Relaxed structures: Ni2AgCu2Al5

Biaxial strain was applied to Ni2AgCu2Al5 in the (010) plane. Positive strain is tensile. Indices refer to the conventional cell of the ordered crystal (C2/m). The atoms and the rest of the lattice relaxed, so that the only stress is the imposed one.

Ni2AgCu2Al5 (C2/m), relaxed in PBEsol (VASP):
{"group": "C2/m", "cell": {"a": 12.081, "b": 4.035, "c": 6.786, "beta": 123.05}, "sites": [["Ag", "2a", 0, 0, 0], ["Al", "2d", 0, 0.5, 0.5], ["Al", "4i", 0.146, 0.5, 0.2743], ["Al", "4i", 0.1665, 0, 0.8598], ["Cu", "4i", 0.1043, 0, 0.4498], ["Ni", "4i", 0.2346, 0.5, 0.7167]]}

Ni2AgCu2Al5 (C2/m), -2.4% biaxial strain in the (010) plane, relaxed in r2SCAN (VASP):
{"group": "C2/m", "cell": {"a": 11.815, "b": 4.098, "c": 6.65, "beta": 123.09}, "sites": [["Ag", "2a", 0, 0, 0], ["Al", "2d", 0, 0.5, 0.5], ["Al", "4i", 0.1442, 0.5, 0.2719], ["Al", "4i", 0.1691, 0, 0.8611], ["Cu", "4i", 0.1017, 0, 0.4497], ["Ni", "4i", 0.2355, 0.5, 0.7148]]}

Ni2AgCu2Al5 (C2/m), -2.4% biaxial strain in the (010) plane, relaxed in PBEsol (VASP):
{"group": "C2/m", "cell": {"a": 11.792, "b": 4.098, "c": 6.623, "beta": 123.05}, "sites": [["Ag", "2a", 0, 0, 0], ["Al", "2d", 0, 0.5, 0.5], ["Al", "4i", 0.1421, 0.5, 0.2667], ["Al", "4i", 0.168, 0, 0.8614], ["Cu", "4i", 0.1032, 0, 0.4506], ["Ni", "4i", 0.2356, 0.5, 0.7132]]}

Ni2AgCu2Al5 (C2/m), -1.2% biaxial strain in the (010) plane, relaxed in r2SCAN (VASP):
{"group": "C2/m", "cell": {"a": 11.96, "b": 4.067, "c": 6.732, "beta": 123.09}, "sites": [["Ag", "2a", 0, 0, 0], ["Al", "2d", 0, 0.5, 0.5], ["Al", "4i", 0.1463, 0.5, 0.2763], ["Al", "4i", 0.1685, 0, 0.8602], ["Cu", "4i", 0.1021, 0, 0.4492], ["Ni", "4i", 0.235, 0.5, 0.7167]]}

Ni2AgCu2Al5 (C2/m), -1.2% biaxial strain in the (010) plane, relaxed in PBEsol (VASP):
{"group": "C2/m", "cell": {"a": 11.937, "b": 4.067, "c": 6.705, "beta": 123.05}, "sites": [["Ag", "2a", 0, 0, 0], ["Al", "2d", 0, 0.5, 0.5], ["Al", "4i", 0.144, 0.5, 0.2705], ["Al", "4i", 0.1672, 0, 0.8605], ["Cu", "4i", 0.1038, 0, 0.4502], ["Ni", "4i", 0.2351, 0.5, 0.7151]]}

Ni2AgCu2Al5 (C2/m), +1.2% biaxial strain in the (010) plane, relaxed in r2SCAN (VASP):
{"group": "C2/m", "cell": {"a": 12.25, "b": 4.008, "c": 6.896, "beta": 123.09}, "sites": [["Ag", "2a", 0, 0, 0], ["Al", "2d", 0, 0.5, 0.5], ["Al", "4i", 0.1506, 0.5, 0.2849], ["Al", "4i", 0.1673, 0, 0.8589], ["Cu", "4i", 0.1026, 0, 0.4482], ["Ni", "4i", 0.234, 0.5, 0.7199]]}

Ni2AgCu2Al5 (C2/m), +1.2% biaxial strain in the (010) plane, relaxed in PBEsol (VASP):
{"group": "C2/m", "cell": {"a": 12.227, "b": 4.003, "c": 6.868, "beta": 123.05}, "sites": [["Ag", "2a", 0, 0, 0], ["Al", "2d", 0, 0.5, 0.5], ["Al", "4i", 0.1478, 0.5, 0.2776], ["Al", "4i", 0.1657, 0, 0.8592], ["Cu", "4i", 0.1049, 0, 0.4495], ["Ni", "4i", 0.2339, 0.5, 0.7183]]}

Ni2AgCu2Al5 (C2/m), +2.4% biaxial strain in the (010) plane, relaxed in r2SCAN (VASP):
{"group": "C2/m", "cell": {"a": 12.396, "b": 3.977, "c": 6.977, "beta": 123.09}, "sites": [["Ag", "2a", 0, 0, 0], ["Al", "2d", 0, 0.5, 0.5], ["Al", "4i", 0.1529, 0.5, 0.2896], ["Al", "4i", 0.1667, 0, 0.8586], ["Cu", "4i", 0.1026, 0, 0.4478], ["Ni", "4i", 0.2334, 0.5, 0.7212]]}

Ni2AgCu2Al5 (C2/m), +2.4% biaxial strain in the (010) plane, relaxed in PBEsol (VASP):
{"group": "C2/m", "cell": {"a": 12.371, "b": 3.969, "c": 6.949, "beta": 123.05}, "sites": [["Ag", "2a", 0, 0, 0], ["Al", "2d", 0, 0.5, 0.5], ["Al", "4i", 0.1495, 0.5, 0.2807], ["Al", "4i", 0.1648, 0, 0.8589], ["Cu", "4i", 0.1053, 0, 0.4493], ["Ni", "4i", 0.2332, 0.5, 0.7195]]}

Ni2AgCu2Al5 (C2/m), +2.4% biaxial strain in the (010) plane, other dimensions held, relaxed in r2SCAN (VASP):
{"group": "C2/m", "cell": {"a": 12.396, "b": 4.038, "c": 6.977, "beta": 123.09}, "sites": [["Ag", "2a", 0, 0, 0], ["Al", "2d", 0, 0.5, 0.5], ["Al", "4i", 0.1529, 0.5, 0.29], ["Al", "4i", 0.1679, 0, 0.8589], ["Cu", "4i", 0.1022, 0, 0.4481], ["Ni", "4i", 0.2337, 0.5, 0.7207]]}

Ni2AgCu2Al5 (C2/m), +2.4% biaxial strain in the (010) plane, other dimensions held, relaxed in PBEsol (VASP):
{"group": "C2/m", "cell": {"a": 12.371, "b": 4.035, "c": 6.949, "beta": 123.05}, "sites": [["Ag", "2a", 0, 0, 0], ["Al", "2d", 0, 0.5, 0.5], ["Al", "4i", 0.1493, 0.5, 0.2811], ["Al", "4i", 0.1661, 0, 0.8592], ["Cu", "4i", 0.1049, 0, 0.4496], ["Ni", "4i", 0.2336, 0.5, 0.7188]]}
